Relaxed structures: VCrFe4Pt18

Biaxial strain was applied to VCrFe4Pt18 in the (001) plane. Positive strain is tensile. The atoms and the rest of the lattice relaxed, so that the only stress is the imposed one.

VCrFe4Pt18 (I4/mmm), -0.8% biaxial strain in the (001) plane, spin-polarized, not the ground state, relaxed in PBEsol:
{"group": "I4/mmm", "cell": {"a": 5.417, "c": 23.381}, "sites": [["Cr", "2a", 0, 0, 0], ["Fe", "4e", 0, 0, 0.1674], ["Fe", "4e", 0, 0, 0.333], ["Pt", "4c", 0, 0.5, 0], ["Pt", "8f", 0.25, 0.25, 0.25], ["Pt", "8g", 0, 0.5, 0.1668], ["Pt", "16m", 0.2495, 0.2495, 0.4171], ["V", "2b", 0, 0, 0.5]]}

VCrFe4Pt18 (I4/mmm), -0.8% biaxial strain in the (001) plane, spin-polarized, not the ground state, relaxed in r2SCAN:
{"group": "I4/mmm", "cell": {"a": 5.455, "c": 23.597}, "sites": [["Cr", "2a", 0, 0, 0], ["Fe", "4e", 0, 0, 0.1671], ["Fe", "4e", 0, 0, 0.3334], ["Pt", "4c", 0, 0.5, 0], ["Pt", "8f", 0.25, 0.25, 0.25], ["Pt", "8g", 0, 0.5, 0.167], ["Pt", "16m", 0.2493, 0.2493, 0.4165], ["V", "2b", 0, 0, 0.5]]}

VCrFe4Pt18 (I4/mmm), -1.6% biaxial strain in the (001) plane, spin-polarized, not the ground state, relaxed in PBEsol:
{"group": "I4/mmm", "cell": {"a": 5.373, "c": 23.588}, "sites": [["Cr", "2a", 0, 0, 0], ["Fe", "4e", 0, 0, 0.1673], ["Fe", "4e", 0, 0, 0.3331], ["Pt", "4c", 0, 0.5, 0], ["Pt", "8f", 0.25, 0.25, 0.25], ["Pt", "8g", 0, 0.5, 0.1667], ["Pt", "16m", 0.2496, 0.2496, 0.4171], ["V", "2b", 0, 0, 0.5]]}

VCrFe4Pt18 (I4/mmm), -1.6% biaxial strain in the (001) plane, spin-polarized, not the ground state, relaxed in r2SCAN:
{"group": "I4/mmm", "cell": {"a": 5.411, "c": 23.808}, "sites": [["Cr", "2a", 0, 0, 0], ["Fe", "4e", 0, 0, 0.1671], ["Fe", "4e", 0, 0, 0.3334], ["Pt", "4c", 0, 0.5, 0], ["Pt", "8f", 0.25, 0.25, 0.25], ["Pt", "8g", 0, 0.5, 0.167], ["Pt", "16m", 0.2494, 0.2494, 0.4166], ["V", "2b", 0, 0, 0.5]]}

VCrFe4Pt18 (I4/mmm), -2.4% biaxial strain in the (001) plane, spin-polarized, not the ground state, relaxed in PBEsol:
{"group": "I4/mmm", "cell": {"a": 5.329, "c": 23.796}, "sites": [["Cr", "2a", 0, 0, 0], ["Fe", "4e", 0, 0, 0.1673], ["Fe", "4e", 0, 0, 0.3331], ["Pt", "4c", 0, 0.5, 0], ["Pt", "8f", 0.25, 0.25, 0.25], ["Pt", "8g", 0, 0.5, 0.1667], ["Pt", "16m", 0.2497, 0.2497, 0.4172], ["V", "2b", 0, 0, 0.5]]}

VCrFe4Pt18 (I4/mmm), -2.4% biaxial strain in the (001) plane, spin-polarized, not the ground state, relaxed in r2SCAN:
{"group": "I4/mmm", "cell": {"a": 5.367, "c": 24.022}, "sites": [["Cr", "2a", 0, 0, 0], ["Fe", "4e", 0, 0, 0.1671], ["Fe", "4e", 0, 0, 0.3335], ["Pt", "4c", 0, 0.5, 0], ["Pt", "8f", 0.25, 0.25, 0.25], ["Pt", "8g", 0, 0.5, 0.167], ["Pt", "16m", 0.2496, 0.2496, 0.4167], ["V", "2b", 0, 0, 0.5]]}

VCrFe4Pt18 (I4/mmm), -2.4% biaxial strain in the (001) plane, other dimensions held, spin-polarized, not the ground state, relaxed in PBEsol:
{"group": "I4/mmm", "cell": {"a": 5.329, "c": 23.173}, "sites": [["Cr", "2a", 0, 0, 0], ["Fe", "4e", 0, 0, 0.1673], ["Fe", "4e", 0, 0, 0.333], ["Pt", "4c", 0, 0.5, 0], ["Pt", "8f", 0.25, 0.25, 0.25], ["Pt", "8g", 0, 0.5, 0.1667], ["Pt", "16m", 0.2497, 0.2497, 0.417], ["V", "2b", 0, 0, 0.5]]}

VCrFe4Pt18 (I4/mmm), -2.4% biaxial strain in the (001) plane, other dimensions held, spin-polarized, not the ground state, relaxed in r2SCAN:
{"group": "I4/mmm", "cell": {"a": 5.367, "c": 23.381}, "sites": [["Cr", "2a", 0, 0, 0], ["Fe", "4e", 0, 0, 0.1671], ["Fe", "4e", 0, 0, 0.3333], ["Pt", "4c", 0, 0.5, 0], ["Pt", "8f", 0.25, 0.25, 0.25], ["Pt", "8g", 0, 0.5, 0.167], ["Pt", "16m", 0.2495, 0.2495, 0.4166], ["V", "2b", 0, 0, 0.5]]}
